Crystal record: Pt2NiCu9 (Cmmm)

The starting structure is that of PtCu3 (Pm-3m), with 1/3 of the Pt replaced by Ni in one ordered arrangement.

How was it computed?
Structure relaxed by r2SCAN in our DFT code. Also run on that structure: the hybrid HSE06 (our DFT code). Relaxed separately: PBEsol (our DFT code) and the machine-learned potential PET-OMat-S.

Computing times, on virtual CPUs of a shared Intel Xeon server
Method | k-points | One run
r2SCAN (our DFT code) | 6×6×8 | 2 min on 4 CPUs
r2SCAN (VASP) | 6×6×8 | not given
PBEsol (our DFT code) | 6×6×8 | 1.7 min on 2 CPUs
MS-PBEl (VASP) | 6×6×8 | not given
r2SCAN (our DFT code, second run) | 6×6×8 | 3.3 min on 1 CPU
HSE06 (our DFT code) | 6×6×8 | 4.6 min on 16 CPUs
PET-OMat-S | n/a | under 1 s on 1 CPU
One run is the wall time to compute the 12-atom cell from scratch, at fixed geometry with those k-points, plus any analysis of its bands, orbitals and charges, which differs between methods.

The properties listed below are for a state with no moment on Ni. HSE06 tends to make a metal's bands too wide and its moments too large, so a GGA is often nearer to measurement. The density of states is a broadened average over interpolated bands, and can be 20% or more from the value at the Fermi level itself.

Where are the atoms?
data_Pt2NiCu9
_symmetry_space_group_name_H-M 'Cmmm'
_symmetry_Int_Tables_number 65
_cell_length_a 5.156
_cell_length_b 15.471
_cell_length_c 3.632
_cell_angle_alpha 90
_cell_angle_beta 90
_cell_angle_gamma 90
loop_
_atom_site_label
_atom_site_fract_x
_atom_site_fract_y
_atom_site_fract_z
Ni1 0 0 0
Cu1 0 0.1632 0
Cu2 0.25 0.25 0.5
Cu3 0.2423 0.0798 0.5
Cu4 0 0.5 0
Pt1 0 0.3346 0

What is known of its stability?
At 0 K, PET-OMat-S finds no imaginary vibration in a supercell of 24 atoms.

What does the calculation predict?
Formation energy (eV/atom): r2SCAN gives −0.088, PBEsol gives −0.075, PET-OMat-S gives −0.088
Volume per atom (Å³): r2SCAN gives 12.07, PBEsol gives 11.92, PET-OMat-S gives 12.42
Bulk modulus (GPa): PET-OMat-S gives 161
Density of states within 0.4 eV of E_F (states/eV per atom): r2SCAN gives 0.54, HSE06 gives 0.29, PBEsol gives 0.59

It has no band gap in r2SCAN. It has none in HSE06 either.